Relaxed structures: ZrTi3Te4P2

Biaxial strain was applied to a sheet of ZrTi3Te4P2 in its plane. Positive strain is tensile. Only the atoms relaxed in the strained cells.

A sheet of ZrTi3Te4P2, +1.5% biaxial strain in its plane, relaxed in PBEsol (VASP):
10
Lattice="-3.6881 0 0 0 -6.3949 0 0 0 19.3672" pbc="T T F"
Te 0 -4.169 6.465
Te -1.844 -1.157 6.543
Zr -1.844 -5.334 8.337
Ti 0 -2.127 8.399
P -1.844 -3.154 9.724
P 0 -0.044 9.76
Ti 0 -4.255 10.991
Ti -1.844 -1.074 11.028
Te -1.844 -5.319 12.786
Te 0 -2.145 12.803

A sheet of ZrTi3Te4P2, +3% biaxial strain in its plane, relaxed in PBEsol (VASP):
10
Lattice="-3.7426 0 0 0 -6.4894 0 0 0 19.3672" pbc="T T F"
Te 0 -4.228 6.504
Te -1.871 -1.176 6.581
Zr -1.871 -5.414 8.351
Ti 0 -2.158 8.416
P -1.871 -3.202 9.723
P 0 -0.044 9.758
Ti 0 -4.315 10.977
Ti -1.871 -1.091 11.01
Te -1.871 -5.398 12.749
Te 0 -2.176 12.767

A sheet of ZrTi3Te4P2, +4.5% biaxial strain in its plane, relaxed in PBEsol (VASP):
10
Lattice="-3.7971 0 0 0 -6.5839 0 0 0 19.3672" pbc="T T F"
Te 0 -4.287 6.542
Te -1.899 -1.195 6.618
Zr -1.899 -5.494 8.365
Ti 0 -2.189 8.433
P -1.899 -3.249 9.721
P 0 -0.044 9.755
Ti 0 -4.375 10.964
Ti -1.899 -1.109 10.993
Te -1.899 -5.477 12.712
Te 0 -2.207 12.732
